Nb2TiSnS4Se4 (C2/m)

This crystal was built from TaSnS2Se2 (P-3m1; itself made from SnS2 by substitution) by replacing Ta by Nb, then replacing 50% of the Sn by Ti in an ordered pattern.

r2SCAN+rVV10: meta-GGA DFT (our DFT code), gave the structure
HSE06: hybrid DFT (our DFT code), at the r2SCAN+rVV10 geometry
rVV10: plane-wave DFT (VASP), relaxed for itself

Computing times, on virtual CPUs of a shared AMD EPYC server
Method | k-points | One run
r2SCAN+rVV10 (our DFT code) | 8×8×8 | 3.7 min on 2 CPUs
r2SCAN+rVV10 (VASP) | 8×8×8 | not given
rVV10 (VASP) | 8×8×8 | not given
rMS-RPBEl (VASP) | 8×8×8 | not given
r2SCAN (our DFT code) | 8×8×8 | 2.4 min on 2 CPUs
HSE06 (our DFT code) | 8×8×8 | 2.7 min on 16 CPUs
HSEsol (our DFT code) | 8×8×8 | 3.9 min on 16 CPUs
One run is the wall time to compute the 12-atom cell from scratch, at fixed geometry with those k-points, plus any analysis of its bands, orbitals and charges, which differs between methods.

The formation energy's elemental references include the S8 molecule. HSE06 tends to make a metal's bands too wide and its moments too large, so a GGA is often nearer to measurement. The density of states is a broadened average over interpolated bands, and can be 20% or more from the value at the Fermi level itself.

The crystal is monoclinic (C2/m). Its primitive cell in extended XYZ format, in Å:
12
Lattice="-3.5178 0 0 0 6.1674 0.0007 1.7589 -3.084 -11.9798" pbc="T T T"
S 0 4.032 -7.405
S -1.759 1.117 -7.442
S -1.759 -1.117 -4.538
S 0 2.135 -4.573
Se -1.759 -1.037 -10.355
Se 0 2.051 -10.359
Se 0 4.116 -1.62
Se -1.759 1.037 -1.625
Ti -1.759 3.084 -5.989
Sn 0 0 -5.99
Nb 0 -0.001 -0.003
Nb 0 0 -11.976

Its r2SCAN+rVV10 energy of mixing from NbSnS2Se2 and NbTiS2Se2 in the P-3m1 structure is +24 meV/atom.

Property | r2SCAN+rVV10 | HSE06 | rVV10
Formation energy (eV/atom) | −0.999 | n/a | −0.837
Volume per atom (Å³) | 21.66 | n/a | 22.20
Density of states within 0.4 eV of E_F (states/eV per atom) | 0.36 | 0.29 | 0.43

It has no band gap in r2SCAN+rVV10, and the states at the Fermi level are mainly Nb d. It has none in HSE06 or HSEsol either. LDA in our DFT code disagrees on the volume per atom, giving 19.93 Å³.